Relaxed structures: MoMn3Ge4

In MoMn3Ge4, every Mn atom was replaced by Ti, Fe or Co. Each began in the structure of MoMn3Ge4, and the atoms and the lattice relaxed within its symmetry.

MoTi3Ge4 (R3), held on the lattice of MoMn3Ge4, relaxed in PBEsol (VASP):
{"group": "R3", "cell": {"a": 6.744, "c": 8.283}, "sites": [["Ge", "3a", 0, 0, 0.1598], ["Ge", "9b", 0.0359, 0.7772, 0.6137], ["Mo", "3a", 0, 0, 0.8639], ["Ti", "9b", 0.0947, 0.3967, 0.0451]]}
